Relaxed structures: YS

A uniaxial stress strained YS along [110]. Positive strain is tensile. The atoms and the rest of the lattice relaxed, so that the only stress is the imposed one.

YS (Fm-3m), -1% uniaxial strain along [110], relaxed in PBEsol (our DFT code):
{"group": "Immm", "cell": {"a": 3.822, "b": 3.89, "c": 5.462}, "sites": [["S", "2a", 0, 0, 0], ["Y", "2c", 0, 0, 0.5]]}

YS (Fm-3m), -1% uniaxial strain along [110], relaxed in PBE (VASP):
{"group": "Immm", "cell": {"a": 3.87, "b": 3.937, "c": 5.53}, "sites": [["S", "2a", 0, 0, 0], ["Y", "2c", 0, 0, 0.5]]}

YS (Fm-3m), -1% uniaxial strain along [110], relaxed in r2SCAN (our DFT code):
{"group": "Immm", "cell": {"a": 3.869, "b": 3.935, "c": 5.529}, "sites": [["S", "2a", 0, 0, 0], ["Y", "2c", 0, 0, 0.5]]}

YS (Fm-3m), +1% uniaxial strain along [110], relaxed in PBEsol (our DFT code):
{"group": "Immm", "cell": {"a": 3.832, "b": 3.899, "c": 5.458}, "sites": [["S", "2a", 0, 0, 0], ["Y", "2c", 0, 0, 0.5]]}

YS (Fm-3m), +1% uniaxial strain along [110], relaxed in PBE (VASP):
{"group": "Immm", "cell": {"a": 3.88, "b": 3.948, "c": 5.526}, "sites": [["S", "2a", 0, 0, 0], ["Y", "2c", 0, 0, 0.5]]}

YS (Fm-3m), +1% uniaxial strain along [110], relaxed in r2SCAN (our DFT code):
{"group": "Immm", "cell": {"a": 3.88, "b": 3.947, "c": 5.524}, "sites": [["S", "2a", 0, 0, 0], ["Y", "2c", 0, 0, 0.5]]}

YS (Fm-3m), +2% uniaxial strain along [110], relaxed in PBEsol (our DFT code):
{"group": "Immm", "cell": {"a": 3.806, "b": 3.938, "c": 5.457}, "sites": [["S", "2a", 0, 0, 0], ["Y", "2c", 0, 0, 0.5]]}

YS (Fm-3m), +2% uniaxial strain along [110], relaxed in PBE (VASP):
{"group": "Immm", "cell": {"a": 3.854, "b": 3.987, "c": 5.524}, "sites": [["S", "2a", 0, 0, 0], ["Y", "2c", 0, 0, 0.5]]}

YS (Fm-3m), +2% uniaxial strain along [110], relaxed in r2SCAN (our DFT code):
{"group": "Immm", "cell": {"a": 3.855, "b": 3.986, "c": 5.522}, "sites": [["S", "2a", 0, 0, 0], ["Y", "2c", 0, 0, 0.5]]}

YS (Fm-3m), +2% uniaxial strain along [110], other dimensions held, relaxed in PBEsol (our DFT code):
{"group": "Immm", "cell": {"a": 3.861, "b": 3.938, "c": 5.46}, "sites": [["S", "2a", 0, 0, 0], ["Y", "2c", 0, 0, 0.5]]}

YS (Fm-3m), +2% uniaxial strain along [110], other dimensions held, relaxed in PBE (VASP):
{"group": "Immm", "cell": {"a": 3.909, "b": 3.987, "c": 5.528}, "sites": [["S", "2a", 0, 0, 0], ["Y", "2c", 0, 0, 0.5]]}

YS (Fm-3m), +2% uniaxial strain along [110], other dimensions held, relaxed in r2SCAN (our DFT code):
{"group": "Immm", "cell": {"a": 3.908, "b": 3.986, "c": 5.527}, "sites": [["S", "2a", 0, 0, 0], ["Y", "2c", 0, 0, 0.5]]}
